Hf4CoSb2 (I4/mcm)

The starting structure is that of Ti4FeBi2 (I4/m), with Fe replaced by Co, Bi replaced by Sb, and Ti replaced by Hf.

VASP relaxed the atoms and the lattice in PBE, with PBE PAW potentials (Co, Sb, Hf_pv), a 520 eV cutoff, Gaussian smearing of 0.1 eV and 6×6×6 k-points along the computed cell's own vectors. The spins are collinear and spin–orbit coupling is left out, so no moment has an orbital part. An atom's moment is the part within a sphere round it, so the atoms' moments needn't add up to the cell's.

Computing times, on virtual CPUs of a shared Intel Xeon server
Method | k-points | Work | Runs | Total CPU time
PBE (VASP) | 6×6×6 | 1 cell of 14 atoms, relaxed | 6 | 6.4 h
A total includes any relaxation, mostly from another method's geometry, and further runs for band edges, spin states, other properties or references, whose cells and meshes can differ.

The PBE formation energy is against the pure elements, each relaxed by the same method, and has no fitted corrections. In a test on known compounds, such values lay typically 0.05 eV per atom from measured enthalpies, and over 0.18 in one case of ten. It doesn't show whether the crystal is stable against other compounds.

The crystal is tetragonal (I4/mcm). Its 14-atom cell in POSCAR format:
Hf4CoSb2
1.0
-5.4354 5.4354 2.5695
5.4354 -5.4354 2.5695
5.4354 5.4354 -2.5695
Co Sb Hf
2 4 8
Direct
0.25 0.25 0
0.75 0.75 0
0.8579 0.6421 0.5
0.3579 0.8579 0.2158
0.1421 0.3579 0.5
0.6421 0.1421 0.7842
0.6993 0.4177 0.117
0.1993 0.0823 0.2816
0.5823 0.6993 0.2816
0.9177 0.1993 0.117
0.4177 0.3007 0.7184
0.8007 0.9177 0.7184
0.3007 0.5823 0.883
0.0823 0.8007 0.883

Spin moments in μB, in the same order of atoms:
PBE: 0.00 0.00 0.00 0.00 0.00 0.00 0.00 0.00 0.00 0.00 0.00 0.00 0.00 0.00

Net spin moment of the 14-atom cell: PBE gives 0.00 μB
Formation energy: PBE gives −0.479 eV/atom
Volume: PBE gives 21.69 Å³ per atom

In PBE the state given has no atom with a moment of 0.1 μB or more, and no gap or one of under 0.1 eV. Its spins started with sizes of 2.5 μB on Co. The crystal was first relaxed from a start with parallel spins, and two other patterns of signs were then tried at that geometry. Both ended with much the same moments as the first. An order that wasn't tried may lie lower. The relaxation kept the symmetry of the atoms and their starting spins. Any distortions of under 0.02 Å were then averaged out. The crystal started in the space group I4/m and ended in I4/mcm.